Relaxed structures: Cs2AgInBr6

In Cs2AgInBr6, every Br atom was replaced by F, Cl or I. Each began in the structure of Cs2AgInBr6, and the atoms and the lattice relaxed within its symmetry.

Cs2AgInBr6 (Fm-3m), relaxed in r2SCAN+D3(BJ)+SOC (our DFT code):
{"group": "Fm-3m", "cell": {"a": 10.991}, "sites": [["Ag", "4b", 0, 0, 0.5], ["Br", "24e", 0, 0, 0.2447], ["Cs", "8c", 0.25, 0.25, 0.25], ["In", "4a", 0, 0, 0]]}

Cs2AgInBr6 (Fm-3m), relaxed in PBE+D3(BJ) (SIESTA):
{"group": "Fm-3m", "cell": {"a": 11.066}, "sites": [["Ag", "4b", 0, 0, 0.5], ["Br", "24e", 0, 0, 0.2459], ["Cs", "8c", 0.25, 0.25, 0.25], ["In", "4a", 0, 0, 0]]}

Cs2AgInF6 (Fm-3m), relaxed in r2SCAN+D3(BJ)+SOC (our DFT code):
{"group": "Fm-3m", "cell": {"a": 9.017}, "sites": [["Ag", "4b", 0, 0, 0.5], ["Cs", "8c", 0.25, 0.25, 0.25], ["F", "24e", 0, 0, 0.2309], ["In", "4a", 0, 0, 0]]}

Cs2AgInF6 (Fm-3m), relaxed in PBE+D3(BJ) (SIESTA):
{"group": "Fm-3m", "cell": {"a": 9.145}, "sites": [["Ag", "4b", 0, 0, 0.5], ["Cs", "8c", 0.25, 0.25, 0.25], ["F", "24e", 0, 0, 0.2322], ["In", "4a", 0, 0, 0]]}

Cs2AgInCl6 (Fm-3m), relaxed in r2SCAN+D3(BJ)+SOC (our DFT code):
{"group": "Fm-3m", "cell": {"a": 10.449}, "sites": [["Ag", "4b", 0, 0, 0.5], ["Cl", "24e", 0, 0, 0.2421], ["Cs", "8c", 0.25, 0.25, 0.25], ["In", "4a", 0, 0, 0]]}

Cs2AgInCl6 (Fm-3m), relaxed in PBE+D3(BJ) (SIESTA):
{"group": "Fm-3m", "cell": {"a": 10.546}, "sites": [["Ag", "4b", 0, 0, 0.5], ["Cl", "24e", 0, 0, 0.2432], ["Cs", "8c", 0.25, 0.25, 0.25], ["In", "4a", 0, 0, 0]]}

Cs2AgInI6 (Fm-3m), unstable to distortion according to a learned potential, relaxed in r2SCAN+D3(BJ)+SOC (our DFT code):
{"group": "Fm-3m", "cell": {"a": 11.827}, "sites": [["Ag", "4b", 0, 0, 0.5], ["Cs", "8c", 0.25, 0.25, 0.25], ["I", "24e", 0, 0, 0.2482], ["In", "4a", 0, 0, 0]]}

Cs2AgInI6 (Fm-3m), unstable to distortion according to a learned potential, relaxed in PBE+D3(BJ) (SIESTA):
{"group": "Fm-3m", "cell": {"a": 11.845}, "sites": [["Ag", "4b", 0, 0, 0.5], ["Cs", "8c", 0.25, 0.25, 0.25], ["I", "24e", 0, 0, 0.2493], ["In", "4a", 0, 0, 0]]}

Cs2AgInCl6 (Fm-3m), held on the lattice of Cs2AgInBr6, relaxed in r2SCAN+D3(BJ)+SOC (our DFT code):
{"group": "Fm-3m", "cell": {"a": 10.991}, "sites": [["Ag", "4b", 0, 0, 0.5], ["Cl", "24e", 0, 0, 0.2353], ["Cs", "8c", 0.25, 0.25, 0.25], ["In", "4a", 0, 0, 0]]}

Cs2AgInCl6 (Fm-3m), held on the lattice of Cs2AgInBr6, relaxed in PBE+D3(BJ) (SIESTA):
{"group": "Fm-3m", "cell": {"a": 11.067}, "sites": [["Ag", "4b", 0, 0, 0.5], ["Cl", "24e", 0, 0, 0.2373], ["Cs", "8c", 0.25, 0.25, 0.25], ["In", "4a", 0, 0, 0]]}
